Triclinic CsVOBrCl3 from first principles

CsVOBrCl3 was built from CsVOCl4 (C2) by replacing 25% of the Cl by Br in an ordered pattern.

Method
Our DFT code relaxed the cell in r2SCAN, with our DFT code's soft PAW datasets, plane waves to 500 eV, Gaussian smearing of 0.02 eV. A copy was also relaxed with the hybrid HSE06 (VASP) and PBEsol (our DFT code).

Computing times, on virtual CPUs of a shared AMD EPYC server
Method | k-points | One run
r2SCAN (our DFT code) | 5×5×4 | 92 s on 1 CPU
PBEsol (our DFT code) | 5×5×4 | 61 s on 1 CPU
r2SCAN+D3(BJ)-ATM (our DFT code) | 5×5×4 | 55 s on 1 CPU
HSE06 (VASP) | 3×3×2 | not given
One run is the wall time to compute the 7-atom cell from scratch, at fixed geometry with those k-points, plus any analysis of its bands, orbitals and charges, which differs between methods. Semilocal runs correct the energies, forces and stresses of HSE06 (VASP) for a coarse k-mesh, and a single run's time leaves them out.

The formation energy's elemental references include the Br2 molecule. The HSE06 k-mesh is coarse, which can put its gap about 0.05 eV off.

Properties
Band gap (eV): r2SCAN gives 1.17, HSE06 gives 2.32, PBEsol gives 0.90
Formation energy (eV/atom): r2SCAN gives −1.812, HSE06 gives −1.673, PBEsol gives −1.638
Volume per atom (Å³): r2SCAN gives 29.09, HSE06 gives 31.79, PBEsol gives 28.10
Bulk modulus (GPa): PBEsol gives 8
Shear modulus (GPa): PBEsol gives 4
Debye temperature from elasticity (K): PBEsol gives 119

In r2SCAN the gap is direct; the valence edge is mainly Cl p and Br p; the conduction edge is mainly V d. mBEEF in the program VASP has no result, as its relaxation didn't settle in 14 steps.

Stability
At 0 K, r2SCAN finds no imaginary vibration at the zone centre.

Structure
The crystal is triclinic, P1 (No. 1), with a = 5.429 Å, b = 6.294 Å, c = 7.038 Å, α = 108.5°, β = 90.3°, γ = 115.2°. Its sites are O (0.877, 0.003, 0.498); Br (0.334, 0.694, 0.647); Cl (0.628, 0.285, 0.353), (0.345, 0.701, 0.191), (0.641, 0.301, 0.804); V (0.589, 0.003, 0.498); Cs (0.002, 0.012, 0.010).